Relaxed structures: W3Ti5Si6Ge2

The amount of As in W3Ti5Si6Ge2 was varied, by putting it in place of one Si atom (next to 2 Ge, 4 Si, 3 Ti and 3 W) in cells of 32 and 16 atoms. In each cell the atoms and the lattice relaxed.

As substituting for Si (next to 2 Ge, 4 Si, 3 Ti and 3 W) in W3Ti5Si6Ge2 (Pmm2), 16.7% As, relaxed in r2SCAN (VASP):
16
Lattice="3.1515 0 0 0 7.8188 0.0333 0 0.0406 9.8854" pbc="T T T"
Ge 1.576 5.836 0.447
Ge 1.576 1.977 0.622
W 1.576 3.934 2.393
Ti 1.576 7.794 2.416
As 0 5.84 3.129
Si 0 2.003 3.164
Ti 0 3.964 4.924
W 0 7.82 4.866
Si 1.576 1.905 5.601
Si 1.576 5.976 5.749
Ti 1.576 3.921 7.296
Ti 1.576 0.05 7.364
Si 0 2.017 7.947
Si 0 5.866 7.956
Ti 0 0.068 9.747
W 0 3.922 9.742

As substituting for Si (next to 2 Ge, 4 Si, 3 Ti and 3 W) in W3Ti5Si6Ge2 (Pmm2), 16.7% As, relaxed in PBEsol (Quantum ESPRESSO):
16
Lattice="3.0921 0 0 0 7.8778 0.0275 0 0.0341 9.7873" pbc="T T T"
Ge 1.546 5.889 0.477
Ge 1.546 1.981 0.615
W 1.546 3.959 2.357
Ti 1.546 7.858 2.382
Si 0 2.011 3.132
As 0 5.889 3.105
W 0 7.879 4.811
Ti 0 3.983 4.855
Si 1.546 1.93 5.545
Si 1.546 6 5.674
Ti 1.546 3.948 7.211
Ti 1.546 0.044 7.27
Si 0 2.023 7.885
Si 0 5.909 7.889
Ti 0 0.053 9.641
W 0 3.953 9.643
